Computed properties of Pd6In2BiSb (P-6m2)

This crystal was derived from Ni6In2BiSb (P-6m2; itself made from Ni3InSb by substitution) by replacing Ni by Pd.

Structure relaxed by r2SCAN in the program VASP. Relaxed separately: PBEsol (VASP), the machine-learned potential MACE-MPA-0 and optPBE-vdW (VASP).

Computing times, on virtual CPUs of a shared Intel Xeon server
Method | k-points | One run
r2SCAN (VASP) | 8×8×3 | 3.4 min on 6 CPUs
PBEsol (VASP) | 8×8×3 | 2.5 min on 1 CPU
optPBE-vdW (VASP) | 8×8×3 | 3.4 min on 2 CPUs
MACE-MPA-0 | n/a | under 1 s on 1 CPU
One run is the wall time to compute the 10-atom cell from scratch, at fixed geometry with those k-points, plus any analysis of its bands, orbitals and charges, which differs between methods.

A machine-learned potential finds that this structure, once disturbed, distorts and gains at least 23 meV per atom. optPBE-vdW is a nonlocal van der Waals functional whose exchange was fitted to molecular dimers. The density of states is a broadened average over interpolated bands, and can be 20% or more from the value at the Fermi level itself.

Property | Method and value
Formation energy (eV/atom) | r2SCAN gives −0.329, PBEsol gives −0.321, MACE-MPA-0 gives −0.340, optPBE-vdW gives −0.269
Volume per atom (Å³) | r2SCAN gives 19.41, PBEsol gives 18.94, MACE-MPA-0 gives 20.09, optPBE-vdW gives 20.24
Bulk modulus (GPa) | MACE-MPA-0 gives 96
Density of states at E_F (states/eV per atom) | r2SCAN gives 0.49, PBEsol gives 0.50, optPBE-vdW gives 0.56

It has no band gap in r2SCAN, and the states at the Fermi level are mainly Pd d.

At 0 K, MACE-MPA-0 finds a vibration that is very soft or unstable.

data_Pd6In2BiSb
_symmetry_space_group_name_H-M 'P-6m2'
_symmetry_Int_Tables_number 187
_cell_length_a 4.483
_cell_length_b 4.483
_cell_length_c 11.156
_cell_angle_alpha 90
_cell_angle_beta 90
_cell_angle_gamma 120
loop_
_atom_site_label
_atom_site_fract_x
_atom_site_fract_y
_atom_site_fract_z
Pd1 0 0 0.1295
Pd2 0.6667 0.3333 0
Pd3 0 0 0.375
Pd4 0.6667 0.3333 0.5
In1 0.6667 0.3333 0.2507
Sb1 0.3333 0.6667 0.5
Bi1 0.3333 0.6667 0